Relaxed structures: RuCo2Si6

Hydrostatic pressure was applied to RuCo2Si6. The atoms and the lattice relaxed at each pressure.

RuCo2Si6 (P-3m1), at 5 GPa, relaxed in PBE (Quantum ESPRESSO):
{"group": "P-3m1", "cell": {"a": 3.769, "c": 9.664}, "sites": [["Co", "2d", "1/3", "2/3", 0.658], ["Ru", "1a", 0, 0, 0], ["Si", "2c", 0, 0, 0.2605], ["Si", "2d", "1/3", "2/3", 0.4204], ["Si", "2d", "1/3", "2/3", 0.8893]]}

RuCo2Si6 (P-3m1), at 10 GPa, relaxed in PBE (Quantum ESPRESSO):
{"group": "P-3m1", "cell": {"a": 3.737, "c": 9.596}, "sites": [["Co", "2d", "1/3", "2/3", 0.6579], ["Ru", "1a", 0, 0, 0], ["Si", "2c", 0, 0, 0.2606], ["Si", "2d", "1/3", "2/3", 0.4206], ["Si", "2d", "1/3", "2/3", 0.8891]]}

RuCo2Si6 (P-3m1), at 20 GPa, relaxed in PBE (Quantum ESPRESSO):
{"group": "P-3m1", "cell": {"a": 3.682, "c": 9.483}, "sites": [["Co", "2d", "1/3", "2/3", 0.6578], ["Ru", "1a", 0, 0, 0], ["Si", "2c", 0, 0, 0.2606], ["Si", "2d", "1/3", "2/3", 0.4209], ["Si", "2d", "1/3", "2/3", 0.8887]]}
